MgCd2Sn2O5 (Cm)

This crystal was derived from MgCd2Zn2O5 (Cm; itself made from ZnO by substitution) by replacing Zn by Sn.

How was it computed?
Structure relaxed by PBEsol in our DFT code. Also run on that structure: the hybrid HSE06 (VASP).

Computing times, on virtual CPUs of a shared AMD EPYC server
Method | k-points | One run
PBEsol (our DFT code) | 9×9×9 | 3.4 min on 1 CPU
HSE06 (VASP) | 5×5×5 | not given
One run is the wall time to compute the 10-atom cell from scratch, at fixed geometry with those k-points, plus any analysis of its bands, orbitals and charges, which differs between methods.

An atom moved by 1.4 Å as the cell relaxed, so its bonds may not be those that it was built with. The cell's proportions changed by 75% as it relaxed. A machine-learned potential finds that this structure, once disturbed, distorts and gains at least 12 meV per atom.

Where are the atoms?
{"space_group": "Cm (No. 8)", "abc_angstrom": [12.303, 3.411, 9.165], "angles": [90, 126.48, 90], "sites": [["O", "2a", 0.4877, 0, 0.1442], ["O", "2a", 0.7695, 0, 0.9132], ["O", "2a", 0.7869, 0, 0.5641], ["O", "2a", 0.0371, 0, 0.4523], ["O", "2a", 0.2577, 0, 0.277], ["Mg", "2a", 0.5913, 0, 0.4064], ["Sn", "2a", 0.9786, 0, 0.0008], ["Sn", "2a", 0.3834, 0, 0.5564], ["Cd", "2a", 0.1433, 0, 0.7506], ["Cd", "2a", 0.8145, 0, 0.185]]}

What does the calculation predict?
Property | PBEsol | HSE06
Band gap (eV) | 0.73 | 1.53
Formation energy (eV/atom) | −1.381 | n/a
Volume per atom (Å³) | 15.46 | n/a
Harmonic-mean electron mass (m_e) | 0.583 | n/a

In PBEsol the gap is indirect; the valence edge is mainly O p, Sn s and Sn p. BEEF-vdW in the program VASP has no result, as it relaxes the crystal to another structure. Local-orbital LDA in the program CP2K has no result, as its relaxation didn't settle in 14 steps.